Monoclinic La5NO2Se4 from first principles

This crystal was built from La5NO2S4 (C2/m) by replacing S by Se.

VASP relaxed the cell in r2SCAN, with PBE PAW potentials (N, O, Se, La), a 520 eV cutoff, Gaussian smearing of 0.02 eV. That geometry also served for the hybrid HSE06 (VASP). A copy was also relaxed with PBEsol (VASP).

Computing times, on virtual CPUs of a shared Intel Xeon server
Method | k-points | One run
r2SCAN (VASP) | 6×6×2 | 12 min on 16 CPUs
PBEsol (VASP) | 6×6×2 | 6.4 min on 16 CPUs
M05 (VASP) | 3×3×1 | 18 min on 16 CPUs
HSE06 (VASP) | 3×3×1 | 12 min on 16 CPUs
One run is the wall time to compute the 24-atom cell from scratch, at fixed geometry with those k-points, plus any analysis of its bands, orbitals and charges, which differs between methods.

data_La5NO2Se4
_symmetry_space_group_name_H-M 'C2/m'
_symmetry_Int_Tables_number 12
_cell_length_a 16.24
_cell_length_b 4.163
_cell_length_c 17.308
_cell_angle_alpha 90
_cell_angle_beta 101.56
_cell_angle_gamma 90
loop_
_atom_site_label
_atom_site_fract_x
_atom_site_fract_y
_atom_site_fract_z
N1 0.0707 0 0.4518
O1 0.1337 0 0.0953
O2 0.496 0 0.0832
Se1 0.8198 0 0.0958
Se2 0.2841 0 0.4054
Se3 0.6541 0 0.2436
Se4 0.4516 0 0.2822
La1 0.0157 0 0.162
La2 0.0766 0 0.5908
La3 0.264 0 0.2034
La4 0.3644 0 0.5838
La5 0.6207 0 0.0267

Property | Method and value
Band gap (eV) | r2SCAN gives 1.71, HSE06 gives 2.26, PBEsol gives 1.34
Formation energy (eV/atom) | r2SCAN gives −2.743, PBEsol gives −2.462
Volume per atom (Å³) | r2SCAN gives 23.88, PBEsol gives 22.97
Harmonic-mean electron mass (m_e) | PBEsol gives 1.240
Harmonic-mean hole mass (m_e) | r2SCAN gives 2.17, PBEsol gives 2.08

In r2SCAN the gap is indirect; the valence edge is mainly N p; the conduction edge is mainly La d. M05 typically makes a semiconductor's gap 0.8 eV too wide. The hybrid M05 in the program VASP disagrees on the band gap, giving 3.27 eV.

At 0 K, the machine-learned potential SevenNet-0 finds no imaginary vibration in a supercell of 48 atoms.